HfS2Br2 (C2/m)

The starting structure is a calculated one, made by putting other elements into a structure from the Materials Project or the Crystallography Open Database and relaxing it with the learned potential PET-OMat.

HSE06+D3: hybrid DFT (VASP), gave the structure
r2SCAN+D3(BJ): meta-GGA DFT (VASP), relaxed for itself
PET-OMat-S+D3(BJ): machine-learned potential, relaxed for itself
GLLB-SC: DFT with a model potential (GPAW), at the HSE06+D3 geometry

Computing times, on virtual CPUs of a shared Intel Xeon server
Method | k-points | One run
HSE06+D3 (VASP) | 3×3×3 | not given
r2SCAN+D3(BJ) (VASP) | 5×5×4 | not given
GLLB-SC (GPAW) | 5×5×4 | 4.6 min on 2 CPUs
SCAN+rVV10 (VASP) | 5×5×4 | not given
HSE12 (VASP) | 3×3×3 | not given
PET-OMat-S+D3(BJ) | n/a | under 1 s on 1 CPU
One run is the wall time to compute the 10-atom cell from scratch, at fixed geometry with those k-points, plus any analysis of its bands, orbitals and charges, which differs between methods. Semilocal runs correct the energies, forces and stresses of HSE06+D3 (VASP) and HSE12 (VASP) for a coarse k-mesh, and a single run's time leaves them out.

The formation energy's elemental references include the Br2 molecule and the S8 molecule. HSE06+D3 (VASP): In tests on layered crystals, this functional mostly had a layer's own lattice within 1%, but put the layers 2 to 3% too far apart.

Property | Method and value
Band gap (eV) | HSE06+D3 gives 2.61, r2SCAN+D3(BJ) gives 1.92, GLLB-SC gives 2.83
Formation energy (eV/atom) | r2SCAN+D3(BJ) gives −1.497, PET-OMat-S+D3(BJ) gives −1.405
Volume per atom (Å³) | HSE06+D3 gives 26.67, r2SCAN+D3(BJ) gives 25.79, PET-OMat-S+D3(BJ) gives 25.30
Bulk modulus (GPa) | PET-OMat-S+D3(BJ) gives 23
Harmonic-mean hole mass (m_e) | r2SCAN+D3(BJ) gives 2.43, GLLB-SC gives 3.05
Highest TO phonon at Γ (cm⁻¹) | PET-OMat-S+D3(BJ) gives 531

In HSE06+D3 the gap is nearly direct.

At 0 K, rev-vdW-DF2 in the program VASP finds no imaginary vibration at the zone centre.

Monoclinic, C2/m (No. 12), with a = 6.694 Å, b = 11.952 Å, c = 7.130 Å, β = 110.8°
S 4i (0.134, 0, 0.296), 4i (0.309, 0, 0.112)
Br 8j (0.271, 0.2909, 0.236)
Hf 4g (0, 0.1398, 0)